Relaxed structures: Pd2SnSe3

One point defect at a time was put into Pd2SnSe3: Pd vacancy (next to 4 Se and 2 Sn); He interstitial. The perfect cell has 36 atoms. Its lattice was held, and the atoms relaxed.

Pd2SnSe3 (P-3), relaxed in r2SCAN+D3(BJ)-ATM:
{"group": "P-3", "cell": {"a": 7.547, "c": 5.069}, "sites": [["Pd", "1a", 0, 0, 0], ["Pd", "3e", 0, 0.5, 0], ["Se", "6g", 0.1733, 0.8264, 0.7449], ["Sn", "2d", "1/3", "2/3", 0.3555]]}

A neutral Pd vacancy (next to 4 Se and 2 Sn) in Pd2SnSe3 (P-3), 36-atom cell, relaxed in r2SCAN:
{"group": "P-1", "cell": {"a": 9.149, "b": 9.149, "c": 9.149, "alpha": 91.83, "beta": 91.83, "gamma": 91.83}, "sites": [["Pd", "1a", 0, 0, 0], ["Pd", "1e", 0.5, 0.5, 0], ["Pd", "1f", 0.5, 0, 0.5], ["Pd", "2i", 0.1621, 0.1717, 0.6579], ["Pd", "2i", 0.1695, 0.6679, 0.1834], ["Pd", "2i", 0.3334, 0.8437, 0.8389], ["Pd", "2i", 0.3354, 0.3372, 0.33], ["Se", "2i", 0.0781, 0.2596, 0.4111], ["Se", "2i", 0.087, 0.9098, 0.2712], ["Se", "2i", 0.0954, 0.7507, 0.9356], ["Se", "2i", 0.2475, 0.0938, 0.9048], ["Se", "2i", 0.2515, 0.4283, 0.0861], ["Se", "2i", 0.2549, 0.5986, 0.4342], ["Se", "2i", 0.4124, 0.2436, 0.5828], ["Se", "2i", 0.4125, 0.5949, 0.7624], ["Se", "2i", 0.4248, 0.0654, 0.2464], ["Sn", "2i", 0.0874, 0.4782, 0.6752], ["Sn", "2i", 0.2113, 0.8809, 0.5502], ["Sn", "2i", 0.451, 0.7812, 0.1168]]}

A neutral Pd vacancy (next to 4 Se and 2 Sn) in Pd2SnSe3 (P-3), 36-atom cell, relaxed in PBEsol:
{"group": "P-1", "cell": {"a": 9.022, "b": 9.022, "c": 9.022, "alpha": 92.14, "beta": 92.14, "gamma": 92.14}, "sites": [["Pd", "1a", 0, 0, 0], ["Pd", "1e", 0.5, 0.5, 0], ["Pd", "1g", 0, 0.5, 0.5], ["Pd", "2i", 0.1638, 0.6676, 0.1627], ["Pd", "2i", 0.177, 0.1661, 0.663], ["Pd", "2i", 0.3308, 0.3334, 0.3368], ["Pd", "2i", 0.338, 0.8414, 0.8252], ["Se", "2i", 0.0731, 0.9111, 0.2553], ["Se", "2i", 0.0797, 0.2495, 0.4204], ["Se", "2i", 0.0928, 0.7493, 0.9095], ["Se", "2i", 0.2437, 0.5898, 0.4134], ["Se", "2i", 0.247, 0.4215, 0.0753], ["Se", "2i", 0.2598, 0.0893, 0.9114], ["Se", "2i", 0.4082, 0.0752, 0.2505], ["Se", "2i", 0.4137, 0.5881, 0.7536], ["Se", "2i", 0.4288, 0.2547, 0.5921], ["Sn", "2i", 0.1172, 0.4456, 0.7794], ["Sn", "2i", 0.3137, 0.9188, 0.5162], ["Sn", "2i", 0.4463, 0.785, 0.1112]]}

A neutral He interstitial in Pd2SnSe3 (P-3), 36-atom cell, relaxed in r2SCAN:
{"group": "R-3", "cell": {"a": 13.143, "c": 15.333}, "sites": [["He", "3b", 0, 0, 0.5], ["Pd", "3a", 0, 0, 0], ["Pd", "6c", 0, 0, 0.328], ["Pd", "9e", 0, 0.5, 0], ["Pd", "18f", 0.002, 0.5002, 0.6655], ["Se", "18f", 0.0003, 0.8251, 0.7514], ["Se", "18f", 0.0013, 0.8278, 0.0843], ["Se", "18f", 0.0017, 0.1773, 0.5859], ["Sn", "18f", 0.0001, 0.3323, 0.453]]}

A neutral He interstitial in Pd2SnSe3 (P-3), 36-atom cell, relaxed in PBEsol:
{"group": "R-3", "cell": {"a": 12.995, "c": 15.031}, "sites": [["He", "3b", 0, 0, 0.5], ["Pd", "3a", 0, 0, 0], ["Pd", "6c", 0, 0, 0.3278], ["Pd", "9e", 0, 0.5, 0], ["Pd", "18f", 0.0024, 0.5001, 0.665], ["Se", "18f", 0.0002, 0.8273, 0.7534], ["Se", "18f", 0.0017, 0.8306, 0.0863], ["Se", "18f", 0.0023, 0.1754, 0.5852], ["Sn", "18f", 0, 0.3319, 0.4491]]}

A neutral He interstitial in Pd2SnSe3 (P-3), 36-atom cell, relaxed in r2SCAN+D3(BJ)-ATM:
{"group": "R-3", "cell": {"a": 13.072, "c": 15.208}, "sites": [["He", "3b", 0, 0, 0.5], ["Pd", "3a", 0, 0, 0], ["Pd", "6c", 0, 0, 0.328], ["Pd", "9e", 0, 0.5, 0], ["Pd", "18f", 0.0021, 0.5003, 0.6655], ["Se", "18f", 0.0004, 0.8256, 0.7526], ["Se", "18f", 0.0012, 0.8283, 0.0857], ["Se", "18f", 0.0017, 0.1769, 0.5847], ["Sn", "18f", 0.0001, 0.3322, 0.4522]]}
